Ge2SSe2Te (P3m1)

This crystal was modelled from Pt2SSe2Te (P3m1; itself made from PtSe2 by substitution) by replacing Pt by Ge.

r2SCAN+rVV10: meta-GGA DFT (our DFT code), gave the structure
rVV10: plane-wave DFT (our DFT code), relaxed for itself
LDA: plane-wave DFT (VASP), relaxed for itself

Computing times, on virtual CPUs of a shared AMD EPYC server
Method | k-points | One run
r2SCAN+rVV10 (our DFT code) | 11×11×4 | 90 s on 1 CPU
rVV10 (our DFT code) | 11×11×4 | 45 s on 1 CPU
LDA (VASP) | 11×11×4 | not given
r2SCAN (our DFT code) | 11×11×4 | 43 s on 1 CPU
HSE06 (our DFT code) | 9×9×3 | 2.8 min on 4 CPUs
HSEsol (our DFT code) | 6×6×2 | 47 s on 2 CPUs
One run is the wall time to compute the 6-atom cell from scratch, at fixed geometry with those k-points, plus any analysis of its bands, orbitals and charges, which differs between methods.

The cell's proportions changed by 31% as it relaxed. The formation energy's elemental references include the S8 molecule. The density of states is a broadened average over interpolated bands, and can be 20% or more from the value at the Fermi level itself.

Property | Method and value
Formation energy (eV/atom) | r2SCAN+rVV10 gives −0.122, rVV10 gives −0.088, LDA gives −0.140
Volume per atom (Å³) | r2SCAN+rVV10 gives 23.26, rVV10 gives 24.26, LDA gives 21.65
Density of states at E_F (states/eV per atom) | r2SCAN+rVV10 gives 0.40, rVV10 gives 0.45, LDA gives 0.42
Highest phonon at Γ (cm⁻¹) | r2SCAN+rVV10 gives 349, rVV10 gives 314

It has no band gap in r2SCAN+rVV10, and the states at the Fermi level are mainly Te p and Se p. It has none in HSE06 either.

At 0 K, r2SCAN+rVV10 finds no imaginary vibration at the zone centre, though rVV10 finds a vibration that is very soft or unstable.

The crystal is trigonal, P3m1 (No. 156), with a = 3.576 Å, c = 12.604 Å. Its sites are S 1a (0, 0, 0.8783); Se 1c (2/3, 1/3, 0.1045), 1c (2/3, 1/3, 0.6397); Te 1a (0, 0, 0.3676); Ge 1b (1/3, 2/3, 0.9859), 1b (1/3, 2/3, 0.5240).